Relaxed structures: CoB

Films of CoB were cut with (001) or (100) faces. Each has the bulk's composition, and bare surfaces. The in-plane lattice was held at the bulk's, and all atoms relaxed.

The (100) surface of CoB (Pnma), 10.2 Å film, relaxed in PBEsol:
16
Lattice="3.0507 0 0 0 3.882 0 0 0 22.4122" pbc="T T F"
Co 0.763 1.408 6.661
B 0.763 3.365 7.274
B 2.288 0.44 7.42
Co 2.288 2.463 8.272
Co 0.763 0.53 9.053
B 0.763 2.459 9.768
B 2.288 1.465 10.095
Co 2.288 3.398 10.832
Co 0.763 1.457 11.58
B 0.763 3.406 12.317
B 2.288 0.518 12.644
Co 2.288 2.471 13.359
Co 0.763 0.522 14.141
B 0.763 2.381 14.992
B 2.288 1.424 15.138
Co 2.288 3.349 15.751
